Relaxed structures: YInN2

Hydrostatic pressure was applied to YInN2. The atoms and the lattice relaxed at each pressure.

YInN2 (R-3m), at 1.5 GPa, relaxed in PBEsol (VASP):
{"group": "R-3m", "cell": {"a": 3.398, "c": 15.913}, "sites": [["In", "3b", 0, 0, 0.5], ["N", "6c", 0, 0, 0.2497], ["Y", "3a", 0, 0, 0]]}

YInN2 (R-3m), at 3 GPa, relaxed in PBEsol (VASP):
{"group": "R-3m", "cell": {"a": 3.39, "c": 15.863}, "sites": [["In", "3b", 0, 0, 0.5], ["N", "6c", 0, 0, 0.2496], ["Y", "3a", 0, 0, 0]]}

YInN2 (R-3m), at 4.5 GPa, relaxed in PBEsol (VASP):
{"group": "R-3m", "cell": {"a": 3.381, "c": 15.816}, "sites": [["In", "3b", 0, 0, 0.5], ["N", "6c", 0, 0, 0.2496], ["Y", "3a", 0, 0, 0]]}
